Relaxed structures: Cs2TlSb

The amount of In in Cs2TlSb was varied, by putting it in place of one Tl atom in cells of 32 and 16 atoms. In each cell the atoms and the lattice relaxed.

In substituting for Tl in Cs2TlSb (P21/m), 12.5% In, relaxed in HSE06:
32
Lattice="4.3666 0 10.7454 -7.8793 9.5384 -0.0057 -7.8793 -9.5384 -0.0057" pbc="T T T"
Cs -6.025 -3.598 0.739
Cs -13.905 1.213 0.734
Cs -6.02 1.195 0.723
Cs -6.02 5.959 0.723
Sb -9.909 -3.566 2.352
Sb -9.895 1.225 2.352
Sb -2.029 1.181 2.358
Sb -9.895 5.928 2.352
Tl -11.633 -1.178 2.997
Tl -3.753 -1.207 3.002
In -11.541 3.577 2.961
Tl -3.75 3.577 3.009
Cs -7.703 -5.962 4.499
Cs -7.738 -1.187 4.52
Cs 0.141 -1.197 4.525
Cs -7.712 3.577 4.544
Cs -3.679 -3.598 6.213
Cs -11.559 1.213 6.207
Cs -3.658 1.189 6.221
Cs -3.658 5.965 6.221
Tl -7.646 -3.573 7.739
Tl -7.653 1.188 7.737
Tl 0.233 1.188 7.745
Tl -7.653 5.966 7.737
Sb -9.383 -1.19 8.378
Sb -1.503 -1.194 8.384
Sb -9.374 3.577 8.376
Sb -1.494 3.577 8.38
Cs -5.376 -5.962 10.01
Cs -5.374 -1.184 10.009
Cs 2.506 -1.201 10.014
Cs -5.373 3.577 9.974

In substituting for Tl in Cs2TlSb (P21/m), 12.5% In, relaxed in PBEsol:
32
Lattice="4.2306 0 10.4311 -7.7115 9.4098 0.026 -7.7115 -9.4098 0.026" pbc="T T T"
Cs -5.904 -3.544 0.777
Cs -13.616 1.192 0.803
Cs -5.895 1.179 0.766
Cs -5.895 5.878 0.766
Sb -9.693 -3.519 2.315
Sb -9.68 1.205 2.314
Sb -1.981 1.166 2.289
Sb -9.68 5.852 2.314
Tl -3.698 -1.191 2.94
In -11.324 3.529 2.934
Tl -3.694 3.529 2.949
Tl -11.41 -1.162 2.966
Cs -7.534 -5.881 4.432
Cs -7.562 -1.171 4.447
Cs 0.15 -1.181 4.421
Cs -7.537 3.529 4.468
Cs -3.653 -3.544 6.037
Cs -3.636 1.172 6.04
Cs -3.636 5.886 6.04
Cs -11.365 1.192 6.063
Tl -7.501 -3.526 7.547
Tl -7.507 1.173 7.547
Tl 0.211 1.173 7.521
Tl -7.507 5.885 7.547
Sb -9.228 -1.175 8.196
Sb -1.516 -1.177 8.17
Sb -9.222 3.529 8.195
Sb -1.509 3.529 8.165
Cs -5.3 -5.881 9.719
Cs -5.299 -1.167 9.717
Cs 2.413 -1.185 9.691
Cs -5.297 3.529 9.687

In substituting for Tl in Cs2TlSb (P21/m), 12.5% In, relaxed in r2SCAN:
32
Lattice="4.3096 0 10.6403 -7.8519 9.5397 0.025 -7.8519 -9.5397 0.025" pbc="T T T"
Cs -6.008 -3.592 0.785
Cs -13.86 1.207 0.811
Cs -5.996 1.196 0.775
Cs -5.996 5.959 0.775
Sb -2.028 1.181 2.339
Sb -9.88 -3.566 2.364
Sb -9.865 1.227 2.364
Sb -9.865 5.928 2.364
Tl -11.602 -1.176 3.025
Tl -3.75 -1.208 3
In -11.509 3.577 2.986
Tl -3.747 3.577 3.004
Cs -7.679 -5.962 4.521
Cs -7.707 -1.187 4.539
Cs 0.145 -1.198 4.514
Cs -7.679 3.577 4.563
Cs -3.711 -3.592 6.155
Cs -11.563 1.207 6.18
Cs -3.691 1.187 6.155
Cs -3.691 5.967 6.155
Tl -7.65 -3.574 7.697
Tl -7.658 1.188 7.695
Tl 0.202 1.189 7.672
Tl -7.658 5.966 7.695
Sb -1.532 -1.193 8.329
Sb -1.525 3.577 8.323
Sb -9.384 -1.192 8.354
Sb -9.377 3.577 8.351
Cs -5.4 -5.962 9.916
Cs -5.401 -1.181 9.917
Cs 2.451 -1.204 9.892
Cs -5.396 3.577 9.879

In substituting for Tl in Cs2TlSb (P21/m), 25% In, relaxed in HSE06:
16
Lattice="-7.8784 4.7606 -0.0053 -7.8784 -4.7606 -0.0053 4.3655 0 10.7556" pbc="T T T"
Cs -6.024 -3.558 0.738
Cs -6.024 1.177 0.738
Sb -9.903 1.218 2.355
Sb -2.024 1.163 2.36
Tl -11.628 -1.19 3.005
In -3.672 -1.19 2.972
Cs -7.71 -1.19 4.512
Cs -7.716 3.57 4.551
Cs -3.676 -3.554 6.221
Cs -3.676 1.173 6.221
Tl -7.655 1.186 7.751
Tl 0.223 1.194 7.756
Sb -9.384 -1.19 8.387
Sb -1.505 -1.19 8.39
Cs -5.384 -1.19 10.02
Cs -5.37 3.57 9.984

In substituting for Tl in Cs2TlSb (P21/m), 25% In, relaxed in PBEsol:
16
Lattice="-7.7062 4.701 0.0246 -7.7062 -4.701 0.0246 4.2294 0 10.4417" pbc="T T T"
Cs -5.896 -3.517 0.773
Cs -5.896 1.166 0.773
Sb -9.682 1.199 2.315
Sb -1.975 1.151 2.29
In -3.619 -1.175 2.915
Tl -11.397 -1.175 2.976
Cs -7.536 -1.175 4.438
Cs -7.536 3.526 4.471
Cs -3.648 -3.513 6.044
Cs -3.648 1.163 6.044
Tl 0.203 1.178 7.529
Tl -7.503 1.172 7.553
Sb -9.221 -1.175 8.202
Sb -1.515 -1.175 8.176
Cs -5.303 -1.175 9.731
Cs -5.292 3.526 9.697

In substituting for Tl in Cs2TlSb (P21/m), 25% In, relaxed in r2SCAN:
16
Lattice="-7.8525 4.7608 0.0207 -7.8525 -4.7608 0.0207 4.3157 0 10.6606" pbc="T T T"
Cs -6.006 -3.564 0.78
Cs -6.006 1.183 0.78
Sb -2.021 1.162 2.342
Sb -9.874 1.219 2.363
Tl -11.598 -1.19 3.027
In -3.667 -1.19 2.967
Cs -7.687 -1.19 4.53
Cs -7.684 3.571 4.565
Cs -3.703 -3.559 6.166
Cs -3.703 1.179 6.166
Tl -7.655 1.187 7.71
Tl 0.198 1.193 7.689
Sb -1.531 -1.19 8.34
Sb -9.381 -1.19 8.361
Cs -5.404 -1.19 9.934
Cs -5.392 3.571 9.895
